Relaxed structures: Al2O3

Films of Al2O3 with (100) faces were cut to different thicknesses. Each has the bulk's composition, and bare surfaces. The in-plane lattice was held at the bulk's, and all atoms relaxed.

The (100) surface of Al2O3 (C2/m), 5.7 Å film, relaxed in r2SCAN (VASP):
10
Lattice="2.9089 0 0 0 5.6191 0 0 0 16.9687" pbc="T T F"
O 1.454 1.623 6.543
O 1.454 4.048 6.543
Al 0 2.836 6.823
Al 1.454 0.026 7.317
O 0 0.026 8.315
O 0 2.836 8.654
Al 1.454 2.836 9.651
Al 0 0.026 10.146
O 1.454 1.239 10.425
O 1.454 4.433 10.425

The (100) surface of Al2O3 (C2/m), 17.2 Å film, relaxed in r2SCAN (VASP):
30
Lattice="2.9089 0 0 0 5.6191 0 0 0 28.4228" pbc="T T F"
O 1.454 4.053 6.544
O 1.454 1.608 6.57
Al 0 2.835 6.8
Al 1.454 0.015 7.379
O 0 5.615 8.39
O 0 2.86 8.618
Al 1.454 2.823 9.586
Al 0 0.088 10.276
O 1.454 1.257 10.354
O 1.454 4.368 10.475
O 0 5.544 12.232
O 0 3.017 12.359
Al 1.454 4.206 12.411
Al 0 1.457 13.166
O 1.454 1.409 14.149
O 1.454 4.315 14.274
Al 0 4.268 15.257
Al 1.454 1.519 16.012
O 0 2.708 16.064
O 0 0.18 16.19
O 1.454 1.356 17.947
Al 0 0.017 18.147
O 1.454 4.468 18.069
Al 1.454 2.902 18.837
O 0 2.864 19.805
O 0 0.109 20.033
Al 1.454 0.091 21.044
Al 0 2.89 21.623
O 1.454 1.672 21.878
O 1.454 4.116 21.853

The (100) surface of Al2O3 (C2/m), 22.9 Å film, relaxed in r2SCAN (VASP):
40
Lattice="2.9089 0 0 0 5.6191 0 0 0 34.1499" pbc="T T F"
O 1.454 1.609 6.581
O 1.454 4.053 6.556
Al 0 2.836 6.812
Al 1.454 0.016 7.388
O 0 5.616 8.399
O 0 2.861 8.629
Al 1.454 2.823 9.595
Al 0 0.089 10.283
O 1.454 1.257 10.362
O 1.454 4.369 10.483
O 0 5.544 12.238
O 0 3.016 12.366
Al 1.454 4.206 12.416
Al 0 1.456 13.174
O 1.454 1.407 14.156
O 1.454 4.318 14.276
Al 0 4.267 15.256
Al 1.454 1.53 16.021
O 0 2.708 16.058
O 0 0.175 16.198
O 1.454 1.362 17.951
Al 0 0.007 18.129
O 1.454 4.448 18.092
Al 1.454 2.888 18.894
O 0 2.838 19.874
O 0 0.13 19.993
Al 1.454 0.08 20.976
Al 0 2.95 21.734
O 1.454 4.14 21.784
O 1.454 1.611 21.912
O 0 2.787 23.667
O 0 0.28 23.788
Al 1.454 1.448 23.867
Al 0 4.333 24.554
O 1.454 4.295 25.521
O 1.454 1.539 25.751
Al 0 1.521 26.762
Al 1.454 4.32 27.338
O 0 3.102 27.594
O 0 5.546 27.569
